Relaxed structures: HfSnS2Se2

In HfSnS2Se2, one Sn atom in 4 was replaced by Ga, Sb or Bi. All runs used one cell of 24 atoms, in which the atoms and the lattice relaxed.

HfSnS2Se2 (P-3m1), relaxed in BEEF-vdW (VASP):
{"group": "P-3m1", "cell": {"a": 3.752, "c": 13.058}, "sites": [["Hf", "1a", 0, 0, 0], ["S", "2d", "1/3", "2/3", 0.3876], ["Se", "2d", "1/3", "2/3", 0.8784], ["Sn", "1b", 0, 0, 0.5]]}

Ga substituting for Sn in HfSnS2Se2 (P-3m1), 1 in 4, relaxed in r2SCAN+D3(BJ) (VASP):
{"group": "P-3m1", "cell": {"a": 7.367, "c": 11.748}, "sites": [["Ga", "1b", 0, 0, 0.5], ["Hf", "1a", 0, 0, 0], ["Hf", "3e", 0, 0.5, 0], ["S", "2d", "1/3", "2/3", 0.3761], ["S", "6i", 0.1627, 0.3253, 0.6186], ["Se", "2d", "1/3", "2/3", 0.8654], ["Se", "6i", 0.1665, 0.3331, 0.1344], ["Sn", "3f", 0, 0.5, 0.5]]}

Ga substituting for Sn in HfSnS2Se2 (P-3m1), 1 in 4, relaxed in rev-vdW-DF2 (VASP):
{"group": "P-3m1", "cell": {"a": 7.379, "c": 11.689}, "sites": [["Ga", "1b", 0, 0, 0.5], ["Hf", "1a", 0, 0, 0], ["Hf", "3e", 0, 0.5, 0], ["S", "2d", "1/3", "2/3", 0.373], ["S", "6i", 0.1623, 0.3247, 0.6217], ["Se", "2d", "1/3", "2/3", 0.8627], ["Se", "6i", 0.1665, 0.333, 0.137], ["Sn", "3f", 0, 0.5, 0.5]]}

Ga substituting for Sn in HfSnS2Se2 (P-3m1), 1 in 4, relaxed in BEEF-vdW (VASP):
{"group": "P-3m1", "cell": {"a": 7.454, "c": 12.532}, "sites": [["Ga", "1b", 0, 0, 0.5], ["Hf", "1a", 0, 0, 0], ["Hf", "3e", 0, 0.5, 0], ["S", "2d", "1/3", "2/3", 0.3817], ["S", "6i", 0.163, 0.3261, 0.6136], ["Se", "2d", "1/3", "2/3", 0.8722], ["Se", "6i", 0.1666, 0.3332, 0.1277], ["Sn", "3f", 0, 0.5, 0.5]]}

Sb substituting for Sn in HfSnS2Se2 (P-3m1), 1 in 4, relaxed in r2SCAN+D3(BJ) (VASP):
{"group": "P-3m1", "cell": {"a": 7.421, "c": 12.13}, "sites": [["Hf", "1a", 0, 0, 0], ["Hf", "3e", 0, 0.5, 0], ["S", "2d", "1/3", "2/3", 0.3808], ["S", "6i", 0.1707, 0.3413, 0.621], ["Sb", "1b", 0, 0, 0.5], ["Se", "2d", "1/3", "2/3", 0.871], ["Se", "6i", 0.1666, 0.3332, 0.1294], ["Sn", "3f", 0, 0.5, 0.5]]}

Sb substituting for Sn in HfSnS2Se2 (P-3m1), 1 in 4, relaxed in rev-vdW-DF2 (VASP):
{"group": "P-3m1", "cell": {"a": 7.441, "c": 12.02}, "sites": [["Hf", "1a", 0, 0, 0], ["Hf", "3e", 0, 0.5, 0], ["S", "2d", "1/3", "2/3", 0.3774], ["S", "6i", 0.1707, 0.3415, 0.6247], ["Sb", "1b", 0, 0, 0.5], ["Se", "2d", "1/3", "2/3", 0.8683], ["Se", "6i", 0.1666, 0.3332, 0.1322], ["Sn", "3f", 0, 0.5, 0.5]]}

Sb substituting for Sn in HfSnS2Se2 (P-3m1), 1 in 4, relaxed in BEEF-vdW (VASP):
{"group": "P-3m1", "cell": {"a": 7.518, "c": 13.088}, "sites": [["Hf", "1a", 0, 0, 0], ["Hf", "3e", 0, 0.5, 0], ["S", "2d", "1/3", "2/3", 0.3879], ["S", "6i", 0.1708, 0.3416, 0.6138], ["Sb", "1b", 0, 0, 0.5], ["Se", "2d", "1/3", "2/3", 0.8791], ["Se", "6i", 0.1666, 0.3333, 0.1211], ["Sn", "3f", 0, 0.5, 0.5]]}

Bi substituting for Sn in HfSnS2Se2 (P-3m1), 1 in 4, spin-polarized, relaxed in r2SCAN+D3(BJ) (VASP):
{"group": "P-3m1", "cell": {"a": 7.457, "c": 12.157}, "sites": [["Bi", "1b", 0, 0, 0.5], ["Hf", "1a", 0, 0, 0], ["Hf", "3e", 0, 0.5, 0], ["S", "2d", "1/3", "2/3", 0.3804], ["S", "6i", 0.1757, 0.3514, 0.6226], ["Se", "2d", "1/3", "2/3", 0.8722], ["Se", "6i", 0.1666, 0.3332, 0.1287], ["Sn", "3f", 0, 0.5, 0.5]]}

Bi substituting for Sn in HfSnS2Se2 (P-3m1), 1 in 4, spin-polarized, relaxed in rev-vdW-DF2 (VASP):
{"group": "P-3m1", "cell": {"a": 7.47, "c": 12.068}, "sites": [["Bi", "1b", 0, 0, 0.5], ["Hf", "1a", 0, 0, 0], ["Hf", "3e", 0, 0.5, 0], ["S", "2d", "1/3", "2/3", 0.3772], ["S", "6i", 0.1759, 0.3519, 0.6261], ["Se", "2d", "1/3", "2/3", 0.8695], ["Se", "6i", 0.1666, 0.3331, 0.1316], ["Sn", "3f", 0, 0.5, 0.5]]}

Bi substituting for Sn in HfSnS2Se2 (P-3m1), 1 in 4, spin-polarized, relaxed in BEEF-vdW (VASP):
{"group": "P-3m1", "cell": {"a": 7.554, "c": 13.079}, "sites": [["Bi", "1b", 0, 0, 0.5], ["Hf", "1a", 0, 0, 0], ["Hf", "3e", 0, 0.5, 0], ["S", "2d", "1/3", "2/3", 0.3872], ["S", "6i", 0.176, 0.3519, 0.6157], ["Se", "2d", "1/3", "2/3", 0.8796], ["Se", "6i", 0.1666, 0.3332, 0.1209], ["Sn", "3f", 0, 0.5, 0.5]]}
